Co6MnO8 (R-3m)

The starting structure is that of Ni6MnO8 (Fm-3m), with Ni replaced by Co.

Method
VASP relaxed the atoms and the lattice in PBE+U, with PBE PAW potentials (O, Mn_pv, Co), a 520 eV cutoff, Gaussian smearing of 0.05 eV, U = 3.9 eV on Mn d, U = 3.32 eV on Co d and 5×5×5 k-points along the computed cell's own vectors. r2SCAN was run once at that geometry, with no U, from the same starting spins. The spins are collinear and spin–orbit coupling is left out, so no moment has an orbital part. An atom's moment is the part within a sphere round it, so the atoms' moments needn't add up to the cell's. In a test, such moments on V to Ni lay typically 0.2 to 0.4 μB from measured ordered moments. In a test, a search of spin orders like the one below ended with antiparallel spins for three in four known antiferromagnets, and with parallel ones for seven in eight ferromagnets.

Computing times, on virtual CPUs of a shared Intel Xeon server
Method | k-points | Work | Runs | Total CPU time
PBE+U (VASP) | 5×5×5 | 1 cell of 15 atoms, relaxed | 12 | 2.9 h
r2SCAN (VASP) | 5×5×5 | 1 cell of 15 atoms, fixed geometry | 1 | 50 min
A total includes any relaxation, mostly from another method's geometry, and further runs for band edges, spin states, other properties or references, whose cells and meshes can differ.

The relaxed crystal lies within 0.1 Å of the higher symmetry Fm-3m. In a test of crystals so near a higher symmetry, about one in twenty had stopped over 1 meV per atom short of its minimum. The PBE+U formation energy is against the pure elements, each relaxed by the same method but with no U on Mn or Co. It includes the fitted corrections of Wang et al. (2021) that the Materials Project uses: −0.687 eV for each O, −1.668 eV for each Mn and −1.638 eV for each Co. In a test on known compounds, such values lay typically 0.05 eV per atom from measured enthalpies, and over 0.18 in one case of ten. It doesn't show whether the crystal is stable against other compounds.

Structure
The crystal is trigonal, R-3m (No. 166, hexagonal axes), with a = 6.033 Å, c = 14.731 Å. These and the sites are of the conventional cell, and the computed one has 15 atoms.

Element | Site | Position | Spin moment in PBE+U (μB) | Spin moment in r2SCAN (μB)
O | 18h | 0.1510, 0.3020, 0.0755 | −0.03 | −0.01
O | 6c | 0, 0, 0.2505 | 0.00 | 0.01
Mn | 3a | 0, 0, 0 | 3.14 | 2.94
Co | 9d | 0, 1/2, 1/2 | 2.67 | 2.62
Co | 9e | 0, 1/2, 0 | −2.66 | −2.60

Results
Property | Method and value
Net spin moment of the 15-atom cell | PBE+U gives 3.00 μB, r2SCAN gives 3.00 μB
Formation energy | PBE+U gives −1.411 eV/atom
Volume | PBE+U gives 10.32 Å³ per atom

In PBE+U the state given has antiparallel spins that don't cancel, and a gap at the computed k-points. Its spins started with sizes of 5 μB on Mn and 0.6 μB on Co. The crystal was first relaxed from a start with parallel spins, and two other patterns of signs were then tried at that geometry. The lower lay 64 meV per atom of Co or Mn below the first state, so it was relaxed in its turn and is the one given. The first had parallel spins, with a net moment of 21.00 μB for this cell. An order that wasn't tried may lie lower. The relaxation kept the symmetry of the atoms and their starting spins. Any distortions of under 0.02 Å were then averaged out. The crystal started in the space group Fm-3m and ended in R-3m. That change may belong to this one state at 0 K, and need not be seen in a sample.